Relaxed structures: LiAlTaP3

Shear strain was applied to LiAlTaP3 between [001] and [010]. The strain is the decrease of the right angle between them, in hundredths of a radian. Indices refer to the conventional cell of the ordered crystal (Ama2). Only the atoms relaxed in the strained cells.

LiAlTaP3 (Ama2), +1.5% shear strain between [001] and [010], relaxed in PBEsol:
{"group": "Pm", "cell": {"a": 7.121, "b": 5.018, "c": 7.351, "beta": 118.11}, "sites": [["Al", "1a", 0.0159, 0, 0.6855], ["Al", "1b", 0.6681, 0.5, 0.6878], ["Li", "1a", 0.6829, 0, 0.9965], ["Li", "1b", 0.3131, 0.5, 0.9954], ["P", "1a", 0.3289, 0, 0.0025], ["P", "1a", 0.6633, 0, 0.6397], ["P", "1a", 0.996, 0, 0.3489], ["P", "1b", 0.3567, 0.5, 0.3523], ["P", "1b", 0.677, 0.5, 0.0101], ["P", "1b", 0.9761, 0.5, 0.6415], ["Ta", "1a", 0.3237, 0, 0.3195], ["Ta", "1b", 0.9983, 0.5, 0.3202]]}

LiAlTaP3 (Ama2), +3% shear strain between [001] and [010], relaxed in PBEsol:
{"group": "Pm", "cell": {"a": 7.122, "b": 5.018, "c": 7.304, "beta": 117.44}, "sites": [["Al", "1a", 0.014, 0, 0.6842], ["Al", "1b", 0.6675, 0.5, 0.6888], ["Li", "1a", 0.6825, 0, 0.9971], ["Li", "1b", 0.313, 0.5, 0.9951], ["P", "1a", 0.3261, 0, 0.9984], ["P", "1a", 0.6618, 0, 0.6382], ["P", "1a", 0.9966, 0, 0.3464], ["P", "1b", 0.3593, 0.5, 0.3548], ["P", "1b", 0.6785, 0.5, 0.014], ["P", "1b", 0.9763, 0.5, 0.6432], ["Ta", "1a", 0.3245, 0, 0.3188], ["Ta", "1b", 0.9999, 0.5, 0.3208]]}

LiAlTaP3 (Ama2), +4.5% shear strain between [001] and [010], relaxed in PBEsol:
{"group": "Pm", "cell": {"a": 7.123, "b": 5.018, "c": 7.258, "beta": 116.78}, "sites": [["Al", "1a", 0.012, 0, 0.6829], ["Al", "1b", 0.6669, 0.5, 0.6899], ["Li", "1a", 0.6822, 0, 0.9978], ["Li", "1b", 0.3132, 0.5, 0.9948], ["P", "1a", 0.3236, 0, 0.9946], ["P", "1a", 0.6604, 0, 0.6371], ["P", "1a", 0.997, 0, 0.3443], ["P", "1b", 0.3615, 0.5, 0.3568], ["P", "1b", 0.6803, 0.5, 0.0179], ["P", "1b", 0.9764, 0.5, 0.6446], ["Ta", "1a", 0.3251, 0, 0.3182], ["Ta", "1b", 0.0014, 0.5, 0.3211]]}
